Trigonal Sn2Pb2SSeTe2 from first principles

Sn2Pb2SSeTe2 was modelled from Pb4SSeTe2 (R-3m; itself made from Pb2STe by substitution) by making a 2 + 2 superlattice of Pb and Sn (0001) planes.

How was it computed?
Structure relaxed by r2SCAN in the program VASP. Relaxed separately: PBEsol (VASP) and the machine-learned potential PET-MAD-S 1.6.

Computing times, on virtual CPUs of a shared AMD EPYC server
Method | k-points | One run
r2SCAN (VASP) | 7×7×7 | 3.7 min on 4 CPUs
PBEsol (VASP) | 7×7×7 | 3.2 min on 2 CPUs
MVS (VASP) | 7×7×7 | 8.2 min on 2 CPUs
HSE06 (VASP) | 4×4×4 | 15 min on 16 CPUs
G0W0@r2SCAN (VASP) | 4×4×4 | 1.8 h on 16 CPUs
PET-MAD-S 1.6 | n/a | under 1 s on 1 CPU
One run is the wall time to compute the 8-atom cell from scratch, at fixed geometry with those k-points, plus any analysis of its bands, orbitals and charges, which differs between methods.

Spin-orbit coupling is left out of the properties listed below, though the crystal holds Pb and Te. The formation energy's elemental references include the S8 molecule.

Where are the atoms?
The crystal is trigonal (R3m). Its primitive cell in JSON:
{"lattice_angstrom": [[4.3989, 0.0, 0.0], [-2.1994, 3.8095, 0.0], [-2.1994, 1.2698, 14.49]], "species": ["S", "Se", "Te", "Te", "Sn", "Sn", "Pb", "Pb"], "fractional": [[0.5001, 0.4999, 0.5002], [0.0045, 0.9955, 0.0134], [0.25, 0.75, 0.75], [0.7531, 0.2469, 0.2592], [0.3724, 0.6276, 0.1173], [0.1271, 0.8729, 0.3813], [0.8669, 0.1331, 0.6007], [0.626, 0.374, 0.878]]}

What does the calculation predict?
Method | Band gap (eV) | Formation energy (eV/atom) | Volume per atom (Å³) | Harmonic-mean electron mass (m_e)
r2SCAN | 0.47 | −0.446 | 30.35 | 0.167
PBEsol | 0.02 | −0.401 | 28.96 | n/a
PET-MAD-S 1.6 | n/a | −0.461 | 30.46 | n/a

In r2SCAN the conduction edge is mainly Sn p and Pb p.

What is known of its stability?
At 0 K, PET-MAD-S 1.6 finds a vibration that is very soft or unstable.